Relaxed structures: Pd5AgSn3

One point defect at a time was put into Pd5AgSn3: Pd vacancy (11-fold site); Sn vacancy. The perfect cell has 36 atoms. Its lattice was held, and the atoms relaxed.

Pd5AgSn3 (P63/mcm), relaxed in PBEsol:
{"group": "P6_3/mcm", "cell": {"a": 7.889, "c": 5.584}, "sites": [["Ag", "2b", 0, 0, 0], ["Pd", "4d", "1/3", "2/3", 0], ["Pd", "6g", 0, 0.3045, 0.25], ["Sn", "6g", 0, 0.3631, 0.75]]}

A neutral Pd vacancy (11-fold site) in Pd5AgSn3 (P63/mcm), 36-atom cell, relaxed in r2SCAN:
{"group": "Amm2", "cell": {"a": 11.257, "b": 13.764, "c": 7.946}, "sites": [["Ag", "4c", 0.1265, 0, 0.0004], ["Ag", "4c", 0.3788, 0, 0.9876], ["Pd", "2a", 0, 0, 0.6937], ["Pd", "4c", 0.2561, 0, 0.3028], ["Pd", "4d", 0, 0.152, 0.1485], ["Pd", "4e", 0.5, 0.1487, 0.1625], ["Pd", "8f", 0.1257, 0.1683, 0.4924], ["Pd", "8f", 0.2508, 0.1521, 0.8459], ["Pd", "8f", 0.3758, 0.1643, 0.5094], ["Sn", "2a", 0, 0, 0.3613], ["Sn", "2b", 0.5, 0, 0.3947], ["Sn", "4c", 0.2474, 0, 0.6355], ["Sn", "4d", 0, 0.1819, 0.8138], ["Sn", "4e", 0.5, 0.177, 0.8196], ["Sn", "8f", 0.2514, 0.1818, 0.1807]]}

A neutral Pd vacancy (11-fold site) in Pd5AgSn3 (P63/mcm), 36-atom cell, relaxed in PBEsol:
{"group": "Amm2", "cell": {"a": 11.169, "b": 13.665, "c": 7.889}, "sites": [["Ag", "4c", 0.1216, 0, 0.0109], ["Ag", "4c", 0.3736, 0, 0.9993], ["Pd", "2b", 0.5, 0, 0.3064], ["Pd", "4c", 0.2443, 0, 0.6957], ["Pd", "4d", 0, 0.1494, 0.8377], ["Pd", "4e", 0.5, 0.1524, 0.8506], ["Pd", "8f", 0.1244, 0.1659, 0.4933], ["Pd", "8f", 0.2496, 0.1524, 0.1547], ["Pd", "8f", 0.3744, 0.1679, 0.5062], ["Sn", "2a", 0, 0, 0.6059], ["Sn", "2b", 0.5, 0, 0.6394], ["Sn", "4c", 0.2513, 0, 0.3627], ["Sn", "4d", 0, 0.1746, 0.1818], ["Sn", "4e", 0.5, 0.1813, 0.185], ["Sn", "8f", 0.2485, 0.181, 0.82]]}

A neutral Sn vacancy in Pd5AgSn3 (P63/mcm), 36-atom cell, relaxed in r2SCAN:
{"group": "Amm2", "cell": {"a": 11.257, "b": 13.764, "c": 7.946}, "sites": [["Ag", "4c", 0.1296, 0, 0.0095], ["Ag", "4c", 0.3775, 0, 0.97], ["Pd", "2a", 0, 0, 0.698], ["Pd", "2b", 0.5, 0, 0.6456], ["Pd", "4c", 0.371, 0, 0.3258], ["Pd", "4d", 0, 0.1513, 0.1529], ["Pd", "4e", 0.5, 0.1482, 0.1589], ["Pd", "8f", 0.124, 0.1606, 0.4963], ["Pd", "8f", 0.2413, 0.1562, 0.8418], ["Pd", "8f", 0.3725, 0.1837, 0.5147], ["Sn", "2a", 0, 0, 0.3642], ["Sn", "4c", 0.2535, 0, 0.6189], ["Sn", "4d", 0, 0.1834, 0.8188], ["Sn", "4e", 0.5, 0.1783, 0.8182], ["Sn", "8f", 0.2555, 0.1641, 0.193]]}

A neutral Sn vacancy in Pd5AgSn3 (P63/mcm), 36-atom cell, relaxed in PBEsol:
{"group": "Amm2", "cell": {"a": 11.169, "b": 13.665, "c": 7.889}, "sites": [["Ag", "4c", 0.1225, 0, 0.0294], ["Ag", "4c", 0.3709, 0, 0.9929], ["Pd", "2a", 0, 0, 0.3563], ["Pd", "2b", 0.5, 0, 0.3048], ["Pd", "4c", 0.1273, 0, 0.6735], ["Pd", "4d", 0, 0.1486, 0.839], ["Pd", "4e", 0.5, 0.1515, 0.8461], ["Pd", "8f", 0.127, 0.1831, 0.4863], ["Pd", "8f", 0.2576, 0.1567, 0.1589], ["Pd", "8f", 0.3761, 0.1631, 0.5016], ["Sn", "2b", 0.5, 0, 0.6377], ["Sn", "4c", 0.247, 0, 0.3808], ["Sn", "4d", 0, 0.1768, 0.1809], ["Sn", "4e", 0.5, 0.1825, 0.1804], ["Sn", "8f", 0.2453, 0.1629, 0.8077]]}
